Relaxed structures: Ir8Ni3

Films of Ir8Ni3 were cut with (001) or (100) faces. Each has the bulk's composition, and bare surfaces. Indices refer to the conventional cell of the ordered crystal (C2/m). On the cubic axes of the simpler crystal in which Ni and Ir aren't told apart, (001) is of the type {210} and (100) is of the type {510}. The in-plane lattice was held at the bulk's, and all atoms relaxed.

The (001) surface of Ir8Ni3 (C2/m), 9.3 Å film, relaxed in r2SCAN (VASP):
11
Lattice="3.7382 0 0 -1.8691 4.2241 0 0 0 21.477" pbc="T T F"
Ir 1.869 2.459 6.646
Ni 0 0.761 7.376
Ir 0 3.306 8.126
Ir 1.869 1.571 9.07
Ir 1.869 4.1 9.889
Ni 0 2.43 10.739
Ir 1.869 0.761 11.588
Ir 1.869 3.29 12.407
Ir 0 1.554 13.351
Ni 0 4.099 14.101
Ir 1.869 2.402 14.831

The (001) surface of Ir8Ni3 (C2/m), 9.3 Å film, relaxed in PBEsol (VASP):
11
Lattice="3.7223 0 0 -1.8611 4.2028 0 0 0 21.477" pbc="T T F"
Ir 1.861 2.438 6.665
Ni 0 0.763 7.404
Ir 0 3.292 8.141
Ir 1.861 1.562 9.079
Ir 1.861 4.079 9.893
Ni 0 2.418 10.739
Ir 1.861 0.756 11.584
Ir 1.861 3.274 12.398
Ir 0 1.544 13.336
Ni 0 4.073 14.073
Ir 1.861 2.398 14.812

The (100) surface of Ir8Ni3 (C2/m), 8.1 Å film, relaxed in r2SCAN (VASP):
22
Lattice="3.7382 0 0 0 9.622 0 0 0 20.7556" pbc="T T F"
Ir 0 8.128 6.638
Ir 1.869 6.364 6.966
Ir 0 4.553 7.339
Ni 1.869 2.685 7.668
Ir 0 0.746 7.923
Ni 1.869 8.593 8.307
Ir 0 6.71 8.787
Ni 1.869 4.843 9.115
Ir 0 3.046 9.403
Ir 1.869 1.188 9.732
Ir 0 8.961 10.146
Ir 1.869 7.08 10.609
Ir 0 5.231 11.023
Ir 1.869 3.373 11.353
Ni 0 1.576 11.641
Ir 1.869 9.331 11.969
Ni 0 7.448 12.449
Ir 1.869 5.674 12.832
Ni 0 3.734 13.087
Ir 1.869 1.867 13.416
Ir 0 0.056 13.789
Ir 1.869 7.913 14.117

The (100) surface of Ir8Ni3 (C2/m), 8.1 Å film, relaxed in PBEsol (VASP):
22
Lattice="3.7223 0 0 0 9.5719 0 0 0 20.7556" pbc="T T F"
Ir 0 8.089 6.653
Ir 1.861 6.331 6.98
Ir 0 4.524 7.351
Ni 1.861 2.671 7.681
Ir 0 0.744 7.937
Ni 1.861 8.542 8.324
Ir 0 6.673 8.793
Ni 1.861 4.823 9.12
Ir 0 3.028 9.411
Ir 1.861 1.181 9.738
Ir 0 8.914 10.152
Ir 1.861 7.044 10.604
Ir 0 5.205 11.018
Ir 1.861 3.358 11.345
Ni 0 1.562 11.635
Ir 1.861 9.284 11.963
Ni 0 7.416 12.432
Ir 1.861 5.642 12.819
Ni 0 3.715 13.075
Ir 1.861 1.861 13.404
Ir 0 0.055 13.776
Ir 1.861 7.868 14.103
